Crystal record: FeNiS (P-3m1)

This crystal was modelled from FeNiTe (P-3m1) by replacing Te by S.

We optimised the atoms and lattice with plane-wave rev-vdW-DF2 in VASP, keeping the symmetry.

Computing times, on virtual CPUs of a shared Intel Xeon server
Method | k-points | One run
rev-vdW-DF2 (VASP) | 12×12×5 | not given
PBEsol+DMFT (w2dynamics) | 14×14×8 | 12 min on 8 CPUs
One run is the wall time to compute the 6-atom cell from scratch, at fixed geometry with those k-points, plus any analysis of its bands, orbitals and charges, which differs between methods. DMFT's k-points and times are for primitive cells, which can have fewer atoms, and one run covers its bands and all the iterations of its loop.

An atom moved by 0.9 Å as the cell relaxed, so its bonds may not be those that it was built with. The properties listed below are for a state with no moment on Fe or Ni. The formation energy's elemental references include the S8 molecule. The density of states is a broadened average over interpolated bands, and can be 20% or more from the value at the Fermi level itself.

Trigonal, P-3m1 (No. 164), with a = 3.731 Å, c = 6.291 Å
Fe 2d (1/3, 2/3, 0.115)
Ni 2c (0, 0, 0.306)
S 2d (2/3, 1/3, 0.226)

Property | rev-vdW-DF2
Formation energy (eV/atom) | −0.196
Volume per atom (Å³) | 12.64
Density of states at E_F (states/eV per atom) | 0.81

It has no band gap in rev-vdW-DF2, and the states at the Fermi level are mainly Fe d and Ni d. LDA in the program GPAW has no result, as it didn't converge within the allowed steps. Dynamical mean-field theory (PBEsol+DMFT in w2dynamics; U = 6.6 eV and J = 0.82 eV on Fe d; U = 8.5 eV and J = 0.93 eV on Ni d; a static U of 3 eV on S p) describes the paramagnet at 600 K. Such results depend on U and J, and some true Mott insulators stay metals. The paramagnet is a Fermi liquid. It has a mass enhancement of 1.7 and no large unscreened d moment.